Relaxed structures: V3Pt

A uniaxial stress strained V3Pt along [110]. Positive strain is tensile. The atoms and the rest of the lattice relaxed, so that the only stress is the imposed one.

V3Pt (Pm-3n), -1.5% uniaxial strain along [110], relaxed in r2SCAN:
{"group": "Cccm", "cell": {"a": 6.663, "b": 6.812, "c": 4.796}, "sites": [["Pt", "4e", 0.25, 0.25, 0], ["V", "4b", 0, 0.5, 0.25], ["V", "8l", 0.126, 0.1246, 0.5]]}

V3Pt (Pm-3n), -1.5% uniaxial strain along [110], relaxed in PBEsol:
{"group": "Cccm", "cell": {"a": 6.622, "b": 6.771, "c": 4.767}, "sites": [["Pt", "4e", 0.25, 0.25, 0], ["V", "4b", 0, 0.5, 0.25], ["V", "8l", 0.1263, 0.1243, 0.5]]}

V3Pt (Pm-3n), -1.5% uniaxial strain along [110], relaxed in r2SCAN+SOC:
{"group": "Cccm", "cell": {"a": 6.66, "b": 6.808, "c": 4.793}, "sites": [["Pt", "4e", 0.25, 0.25, 0], ["V", "4b", 0, 0.5, 0.25], ["V", "8l", 0.126, 0.1246, 0.5]]}

V3Pt (Pm-3n), -1.5% uniaxial strain along [110], relaxed in HISS:
{"group": "Cccm", "cell": {"a": 6.621, "b": 6.774, "c": 4.763}, "sites": [["Pt", "4e", 0.25, 0.25, 0], ["V", "4b", 0, 0.5, 0.25], ["V", "8l", 0.1256, 0.1258, 0.5]]}

V3Pt (Pm-3n), -1.5% uniaxial strain along [110], relaxed in HSE06:
{"group": "Cccm", "cell": {"a": 6.636, "b": 6.785, "c": 4.775}, "sites": [["Pt", "4e", 0.25, 0.25, 0], ["V", "4b", 0, 0.5, 0.25], ["V", "8l", 0.1255, 0.1252, 0.5]]}

V3Pt (Pm-3n), -0.75% uniaxial strain along [110], relaxed in r2SCAN:
{"group": "Cccm", "cell": {"a": 6.714, "b": 6.788, "c": 4.789}, "sites": [["Pt", "4e", 0.25, 0.25, 0], ["V", "4b", 0, 0.5, 0.25], ["V", "8l", 0.1255, 0.1248, 0.5]]}

V3Pt (Pm-3n), -0.75% uniaxial strain along [110], relaxed in PBEsol:
{"group": "Cccm", "cell": {"a": 6.673, "b": 6.747, "c": 4.761}, "sites": [["Pt", "4e", 0.25, 0.25, 0], ["V", "4b", 0, 0.5, 0.25], ["V", "8l", 0.1256, 0.1247, 0.5]]}

V3Pt (Pm-3n), -0.75% uniaxial strain along [110], relaxed in r2SCAN+SOC:
{"group": "Cccm", "cell": {"a": 6.711, "b": 6.785, "c": 4.787}, "sites": [["Pt", "4e", 0.25, 0.25, 0], ["V", "4b", 0, 0.5, 0.25], ["V", "8l", 0.1255, 0.1248, 0.5]]}

V3Pt (Pm-3n), -0.75% uniaxial strain along [110], relaxed in HISS:
{"group": "Cccm", "cell": {"a": 6.671, "b": 6.748, "c": 4.757}, "sites": [["Pt", "4e", 0.25, 0.25, 0], ["V", "4b", 0, 0.5, 0.25], ["V", "8l", 0.1252, 0.1253, 0.5]]}

V3Pt (Pm-3n), -0.75% uniaxial strain along [110], relaxed in HSE06:
{"group": "Cccm", "cell": {"a": 6.687, "b": 6.761, "c": 4.769}, "sites": [["Pt", "4e", 0.25, 0.25, 0], ["V", "4b", 0, 0.5, 0.25], ["V", "8l", 0.1253, 0.1251, 0.5]]}

V3Pt (Pm-3n), +0.75% uniaxial strain along [110], relaxed in r2SCAN:
{"group": "Cccm", "cell": {"a": 6.742, "b": 6.815, "c": 4.777}, "sites": [["Pt", "4e", 0.25, 0.25, 0], ["V", "4b", 0, 0.5, 0.25], ["V", "8l", 0.1252, 0.1245, 0.5]]}

V3Pt (Pm-3n), +0.75% uniaxial strain along [110], relaxed in PBEsol:
{"group": "Cccm", "cell": {"a": 6.7, "b": 6.774, "c": 4.748}, "sites": [["Pt", "4e", 0.25, 0.25, 0], ["V", "4b", 0, 0.5, 0.25], ["V", "8l", 0.1254, 0.1244, 0.5]]}

V3Pt (Pm-3n), +0.75% uniaxial strain along [110], relaxed in r2SCAN+SOC:
{"group": "Cccm", "cell": {"a": 6.739, "b": 6.812, "c": 4.775}, "sites": [["Pt", "4e", 0.25, 0.25, 0], ["V", "4b", 0, 0.5, 0.25], ["V", "8l", 0.1252, 0.1245, 0.5]]}

V3Pt (Pm-3n), +0.75% uniaxial strain along [110], relaxed in HISS:
{"group": "Cccm", "cell": {"a": 6.695, "b": 6.772, "c": 4.749}, "sites": [["Pt", "4e", 0.25, 0.25, 0], ["V", "4b", 0, 0.5, 0.25], ["V", "8l", 0.1248, 0.1249, 0.5]]}

V3Pt (Pm-3n), +0.75% uniaxial strain along [110], relaxed in HSE06:
{"group": "Cccm", "cell": {"a": 6.714, "b": 6.788, "c": 4.759}, "sites": [["Pt", "4e", 0.25, 0.25, 0], ["V", "4b", 0, 0.5, 0.25], ["V", "8l", 0.1249, 0.1248, 0.5]]}

V3Pt (Pm-3n), +1.5% uniaxial strain along [110], relaxed in r2SCAN:
{"group": "Cccm", "cell": {"a": 6.719, "b": 6.866, "c": 4.771}, "sites": [["Pt", "4e", 0.25, 0.25, 0], ["V", "4b", 0, 0.5, 0.25], ["V", "8l", 0.1254, 0.124, 0.5]]}

V3Pt (Pm-3n), +1.5% uniaxial strain along [110], relaxed in PBEsol:
{"group": "Cccm", "cell": {"a": 6.678, "b": 6.824, "c": 4.741}, "sites": [["Pt", "4e", 0.25, 0.25, 0], ["V", "4b", 0, 0.5, 0.25], ["V", "8l", 0.1257, 0.1238, 0.5]]}

V3Pt (Pm-3n), +1.5% uniaxial strain along [110], relaxed in r2SCAN+SOC:
{"group": "Cccm", "cell": {"a": 6.717, "b": 6.863, "c": 4.769}, "sites": [["Pt", "4e", 0.25, 0.25, 0], ["V", "4b", 0, 0.5, 0.25], ["V", "8l", 0.1254, 0.1241, 0.5]]}

V3Pt (Pm-3n), +1.5% uniaxial strain along [110], relaxed in HISS:
{"group": "Cccm", "cell": {"a": 6.67, "b": 6.822, "c": 4.745}, "sites": [["Pt", "4e", 0.25, 0.25, 0], ["V", "4b", 0, 0.5, 0.25], ["V", "8l", 0.1247, 0.1249, 0.5]]}

V3Pt (Pm-3n), +1.5% uniaxial strain along [110], relaxed in HSE06:
{"group": "Cccm", "cell": {"a": 6.691, "b": 6.838, "c": 4.754}, "sites": [["Pt", "4e", 0.25, 0.25, 0], ["V", "4b", 0, 0.5, 0.25], ["V", "8l", 0.1248, 0.1245, 0.5]]}

V3Pt (Pm-3n), +1.5% uniaxial strain along [110], other dimensions held, relaxed in r2SCAN:
{"group": "Cccm", "cell": {"a": 6.765, "b": 6.866, "c": 4.783}, "sites": [["Pt", "4e", 0.25, 0.25, 0], ["V", "4b", 0, 0.5, 0.25], ["V", "8l", 0.1252, 0.1242, 0.5]]}

V3Pt (Pm-3n), +1.5% uniaxial strain along [110], other dimensions held, relaxed in PBEsol:
{"group": "Cccm", "cell": {"a": 6.723, "b": 6.824, "c": 4.754}, "sites": [["Pt", "4e", 0.25, 0.25, 0], ["V", "4b", 0, 0.5, 0.25], ["V", "8l", 0.1254, 0.1241, 0.5]]}

V3Pt (Pm-3n), +1.5% uniaxial strain along [110], other dimensions held, relaxed in r2SCAN+SOC:
{"group": "Cccm", "cell": {"a": 6.761, "b": 6.863, "c": 4.781}, "sites": [["Pt", "4e", 0.25, 0.25, 0], ["V", "4b", 0, 0.5, 0.25], ["V", "8l", 0.1252, 0.1243, 0.5]]}

V3Pt (Pm-3n), +1.5% uniaxial strain along [110], other dimensions held, relaxed in HISS:
{"group": "Cccm", "cell": {"a": 6.721, "b": 6.822, "c": 4.753}, "sites": [["Pt", "4e", 0.25, 0.25, 0], ["V", "4b", 0, 0.5, 0.25], ["V", "8l", 0.1245, 0.1246, 0.5]]}

V3Pt (Pm-3n), +1.5% uniaxial strain along [110], other dimensions held, relaxed in HSE06:
{"group": "Cccm", "cell": {"a": 6.737, "b": 6.838, "c": 4.764}, "sites": [["Pt", "4e", 0.25, 0.25, 0], ["V", "4b", 0, 0.5, 0.25], ["V", "8l", 0.1246, 0.1245, 0.5]]}
